La2Al3Ru (R-3m)

La2Al3Ru was built from LaRu2 (Fd-3m) by replacing 75% of the Ru by Al in an ordered pattern.

Structure relaxed by PBE in the program VASP. Relaxed separately: the machine-learned potential PET-OMat-S.

Computing times, on virtual CPUs of a shared server
Method | k-points | One run
PBE (VASP) | 8×8×8 | 1.7 min on 1 CPU
PET-OMat-S | n/a | under 1 s on 1 CPU
One run is the wall time to compute the 6-atom cell from scratch, at fixed geometry with those k-points, plus any analysis of its bands, orbitals and charges, which differs between methods.

The density of states is a broadened average over interpolated bands, and can be 20% or more from the value at the Fermi level itself.

Formation energy (eV/atom): PBE gives −0.469, PET-OMat-S gives −0.456
Volume per atom (Å³): PBE gives 20.97, PET-OMat-S gives 20.96
Bulk modulus (GPa): PET-OMat-S gives 76
Density of states within 0.4 eV of E_F (states/eV per atom): PBE gives 0.69

It has no band gap in PBE, and the states at the Fermi level are mainly Ru d and La d. PBE in the program GPAW has no result, as it didn't converge within the allowed steps.

At 0 K, PET-OMat-S finds no imaginary vibration in a supercell of 48 atoms. Its PBE energy of mixing from LaRu2 and LaAl2 in the Fd-3m structure is −66 meV/atom.

The crystal is trigonal (R-3m). Its primitive cell in extended XYZ format, in Å:
6
Lattice="0 3.9896 3.9896 3.9649 0.0247 3.9649 3.9896 3.9896 0" pbc="T T T"
Al 2.989 2.995 0.994
Al 0.994 1.001 0.994
Al 0.994 2.995 2.989
Ru 2.977 1.013 2.977
La 5.959 6.01 5.959
La 3.984 3.995 3.984